Crystal record: NiVF5 (C2/c)

The starting structure is that of MnCrF5 (C2/c), with Mn replaced by Ni, and Cr replaced by V.

VASP relaxed the atoms and the lattice in PBE+U, with PBE PAW potentials (F, V_pv, Ni_pv), a 520 eV cutoff, Gaussian smearing of 0.05 eV, U = 3.25 eV on V d, U = 6.2 eV on Ni d and 5×5×4 k-points along the computed cell's own vectors. r2SCAN was run once at that geometry, with no U, from the same starting spins. The spins are collinear and spin–orbit coupling is left out, so no moment has an orbital part. An atom's moment is the part within a sphere round it, so the atoms' moments needn't add up to the cell's. In a test, such moments on V to Ni lay typically 0.2 to 0.4 μB from measured ordered moments. In a test, a search of spin orders like the one below ended with antiparallel spins for three in four known antiferromagnets, and with parallel ones for seven in eight ferromagnets.

Computing times, on virtual CPUs of a shared Intel Xeon server
Method | k-points | Work | Runs | Total CPU time
PBE+U (VASP) | 5×5×4 | 1 cell of 14 atoms, relaxed | 5 | 28 h
r2SCAN (VASP) | 5×5×4 | 1 cell of 14 atoms, fixed geometry | 1 | 76 min
A total includes any relaxation, mostly from another method's geometry, and further runs for band edges, spin states, other properties or references, whose cells and meshes can differ.

A machine-learned potential finds that the relaxed structure, once disturbed, distorts and gains about 8 meV per atom or more. The PBE+U formation energy is against the pure elements, each relaxed by the same method but with no U on V or Ni. It includes the fitted corrections of Wang et al. (2021) that the Materials Project uses: −0.462 eV for each F, −1.700 eV for each V and −2.541 eV for each Ni. In a test on known compounds, such values lay typically 0.05 eV per atom from measured enthalpies, and over 0.18 in one case of ten. It doesn't show whether the crystal is stable against other compounds.

The crystal is monoclinic, C2/c (No. 15), with a = 8.649 Å, b = 6.263 Å, c = 7.586 Å, β = 116.7°. These and the sites are of the conventional cell, and the computed one has 14 atoms.

Element | Site | Position | Spin moment in PBE+U (μB) | Spin moment in r2SCAN (μB)
F | 8f | 0.2483, 0.0329, 0.1364 | 0.02 | 0.03
F | 4e | 0, 0.1212, 3/4 | 0.02 | 0.03
F | 8f | 0.0202, 0.3022, 0.4516 | 0.02 | 0.04
V | 4a | 0, 0, 0 | 1.92 | 1.89
Ni | 4e | 0, 0.5212, 1/4 | 1.86 | 1.79

Net spin moment of the 14-atom cell: PBE+U gives 8.00 μB, r2SCAN gives 8.00 μB
Formation energy: PBE+U gives −2.788 eV/atom
Volume: PBE+U gives 13.11 Å³ per atom

In PBE+U the state given has parallel spins, and a gap at the computed k-points. Its spins started with sizes of 3 μB on V and 3 μB on Ni. The crystal was first relaxed from a start with parallel spins, and two other patterns of signs were then tried at that geometry. The first state is the one given. The nearest other had antiparallel spins that cancel, and lay 1 meV per atom of Ni or V above it. So small a difference leaves the true order open. The relaxation kept the symmetry of the atoms and their starting spins. Any distortions of under 0.02 Å were then averaged out.